Relaxed structures: Ti5Al3

In Ti5Al3, a fraction x of the Ti atoms was replaced by Zr. Every composition used one cell of 8 atoms with 5 of these sites, and the atoms and the lattice relaxed.

Ti5Al3 (Fmmm), relaxed in PBEsol (VASP):
{"group": "Fmmm", "cell": {"a": 5.686, "b": 7.991, "c": 11.273}, "sites": [["Al", "4b", 0, 0, 0.5], ["Al", "8i", 0, 0, 0.2504], ["Ti", "4a", 0, 0, 0], ["Ti", "16j", 0.25, 0.25, 0.123]]}

Zr2Ti3Al3 (F222), relaxed in PBEsol (VASP):
{"group": "F222", "cell": {"a": 5.862, "b": 8.146, "c": 11.722}, "sites": [["Al", "4b", 0, 0, 0.5], ["Al", "8g", 0, 0, 0.2484], ["Ti", "4a", 0, 0, 0], ["Ti", "8h", 0.25, 0.25, 0.1294], ["Zr", "8h", 0.25, 0.25, 0.619]]}

Zr3Ti2Al3 (C2), relaxed in PBEsol (VASP):
{"group": "C2", "cell": {"a": 6.021, "b": 12.034, "c": 5.026, "beta": 126.66}, "sites": [["Al", "2a", 0, 0.2509, 0], ["Al", "2a", 0, 0.4948, 0], ["Al", "2a", 0, 0.7574, 0], ["Ti", "2a", 0, 0.9973, 0], ["Ti", "2b", 0, 0.3746, 0.5], ["Zr", "2b", 0, 0.1288, 0.5], ["Zr", "2b", 0, 0.62, 0.5], ["Zr", "2b", 0, 0.8762, 0.5]]}

Zr4TiAl3 (Fmmm), spin-polarized, relaxed in PBEsol (VASP):
{"group": "Fmmm", "cell": {"a": 6.157, "b": 8.064, "c": 12.241}, "sites": [["Al", "4b", 0, 0, 0.5], ["Al", "8i", 0, 0, 0.2457], ["Ti", "4a", 0, 0, 0], ["Zr", "16j", 0.25, 0.25, 0.125]]}

Zr5Al3 (Fmmm), relaxed in PBEsol (VASP):
{"group": "Fmmm", "cell": {"a": 6.249, "b": 8.033, "c": 12.554}, "sites": [["Al", "4b", 0, 0, 0.5], ["Al", "8i", 0, 0, 0.2465], ["Zr", "4a", 0, 0, 0], ["Zr", "16j", 0.25, 0.25, 0.1278]]}
